Relaxed structures: CaAlF6

In CaAlF6, every F atom was replaced by Cl or Br. Each began in the structure of CaAlF6, and the atoms and the lattice relaxed within its symmetry.

CaAlF6 (Fm-3m), relaxed in PBEsol (GPAW):
{"group": "Fm-3m", "cell": {"a": 8.09}, "sites": [["Al", "4b", 0, 0, 0.5], ["Ca", "4a", 0, 0, 0], ["F", "24e", 0, 0, 0.2766]]}

CaAlF6 (Fm-3m), relaxed in r2SCAN-L (VASP):
{"group": "Fm-3m", "cell": {"a": 8.062}, "sites": [["Al", "4b", 0, 0, 0.5], ["Ca", "4a", 0, 0, 0], ["F", "24e", 0, 0, 0.2777]]}

CaAlCl6 (Fm-3m), unstable to distortion according to a learned potential, relaxed in PBEsol (GPAW):
{"group": "Fm-3m", "cell": {"a": 9.96}, "sites": [["Al", "4b", 0, 0, 0.5], ["Ca", "4a", 0, 0, 0], ["Cl", "24e", 0, 0, 0.2694]]}

CaAlCl6 (Fm-3m), unstable to distortion according to a learned potential, relaxed in LDA (SIESTA):
{"group": "Fm-3m", "cell": {"a": 9.805}, "sites": [["Al", "4b", 0, 0, 0.5], ["Ca", "4a", 0, 0, 0], ["Cl", "24e", 0, 0, 0.2671]]}

CaAlBr6 (Fm-3m), unstable to distortion according to a learned potential, relaxed in PBEsol (GPAW):
{"group": "Fm-3m", "cell": {"a": 10.601}, "sites": [["Al", "4b", 0, 0, 0.5], ["Br", "24e", 0, 0, 0.2671], ["Ca", "4a", 0, 0, 0]]}

CaAlBr6 (Fm-3m), unstable to distortion according to a learned potential, relaxed in r2SCAN-L (VASP):
{"group": "Fm-3m", "cell": {"a": 10.63}, "sites": [["Al", "4b", 0, 0, 0.5], ["Br", "24e", 0, 0, 0.2675], ["Ca", "4a", 0, 0, 0]]}

CaAlBr6 (Fm-3m), unstable to distortion according to a learned potential, relaxed in LDA (SIESTA):
{"group": "Fm-3m", "cell": {"a": 10.42}, "sites": [["Al", "4b", 0, 0, 0.5], ["Br", "24e", 0, 0, 0.2648], ["Ca", "4a", 0, 0, 0]]}
